Relaxed structures: NaSbF6

In NaSbF6, every Sb atom was replaced by P, As or Bi. Each began in the structure of NaSbF6, and the atoms and the lattice relaxed within its symmetry.

NaSbF6 (Fm-3m), relaxed in PBEsol (Quantum ESPRESSO):
{"group": "Fm-3m", "cell": {"a": 8.416}, "sites": [["F", "24e", 0, 0, 0.2265], ["Na", "4b", 0, 0, 0.5], ["Sb", "4a", 0, 0, 0]]}

NaSbF6 (Fm-3m), relaxed in LDA (GPAW):
{"group": "Fm-3m", "cell": {"a": 8.143}, "sites": [["F", "24e", 0, 0, 0.2299], ["Na", "4b", 0, 0, 0.5], ["Sb", "4a", 0, 0, 0]]}

NaPF6 (Fm-3m), relaxed in PBEsol (Quantum ESPRESSO):
{"group": "Fm-3m", "cell": {"a": 7.843}, "sites": [["F", "24e", 0, 0, 0.2066], ["Na", "4b", 0, 0, 0.5], ["P", "4a", 0, 0, 0]]}

NaPF6 (Fm-3m), relaxed in LDA (GPAW):
{"group": "Fm-3m", "cell": {"a": 7.63}, "sites": [["F", "24e", 0, 0, 0.2119], ["Na", "4b", 0, 0, 0.5], ["P", "4a", 0, 0, 0]]}

NaPF6 (Fm-3m), relaxed in rev-vdW-DF2 (CP2K):
{"group": "Fm-3m", "cell": {"a": 7.85}, "sites": [["F", "24e", 0, 0, 0.2088], ["Na", "4b", 0, 0, 0.5], ["P", "4a", 0, 0, 0]]}

NaAsF6 (Fm-3m), relaxed in PBEsol (Quantum ESPRESSO):
{"group": "Fm-3m", "cell": {"a": 8.103}, "sites": [["As", "4a", 0, 0, 0], ["F", "24e", 0, 0, 0.2155], ["Na", "4b", 0, 0, 0.5]]}

NaAsF6 (Fm-3m), relaxed in LDA (GPAW):
{"group": "Fm-3m", "cell": {"a": 7.888}, "sites": [["As", "4a", 0, 0, 0], ["F", "24e", 0, 0, 0.2211], ["Na", "4b", 0, 0, 0.5]]}

NaAsF6 (Fm-3m), relaxed in rev-vdW-DF2 (CP2K):
{"group": "Fm-3m", "cell": {"a": 8.132}, "sites": [["As", "4a", 0, 0, 0], ["F", "24e", 0, 0, 0.2188], ["Na", "4b", 0, 0, 0.5]]}

NaBiF6 (Fm-3m), relaxed in PBEsol (Quantum ESPRESSO):
{"group": "Fm-3m", "cell": {"a": 8.641}, "sites": [["Bi", "4a", 0, 0, 0], ["F", "24e", 0, 0, 0.2333], ["Na", "4b", 0, 0, 0.5]]}

NaBiF6 (Fm-3m), relaxed in LDA (GPAW):
{"group": "Fm-3m", "cell": {"a": 8.36}, "sites": [["Bi", "4a", 0, 0, 0], ["F", "24e", 0, 0, 0.2369], ["Na", "4b", 0, 0, 0.5]]}

NaBiF6 (Fm-3m), held on the lattice of NaSbF6, relaxed in PBEsol (Quantum ESPRESSO):
{"group": "Fm-3m", "cell": {"a": 8.416}, "sites": [["Bi", "4a", 0, 0, 0], ["F", "24e", 0, 0, 0.2382], ["Na", "4b", 0, 0, 0.5]]}

NaBiF6 (Fm-3m), held on the lattice of NaSbF6, relaxed in LDA (GPAW):
{"group": "Fm-3m", "cell": {"a": 8.144}, "sites": [["Bi", "4a", 0, 0, 0], ["F", "24e", 0, 0, 0.2415], ["Na", "4b", 0, 0, 0.5]]}

NaBiF6 (Fm-3m), held on the lattice of NaSbF6, relaxed in rev-vdW-DF2 (CP2K):
{"group": "Fm-3m", "cell": {"a": 8.466}, "sites": [["Bi", "4a", 0, 0, 0], ["F", "24e", 0, 0, 0.2413], ["Na", "4b", 0, 0, 0.5]]}
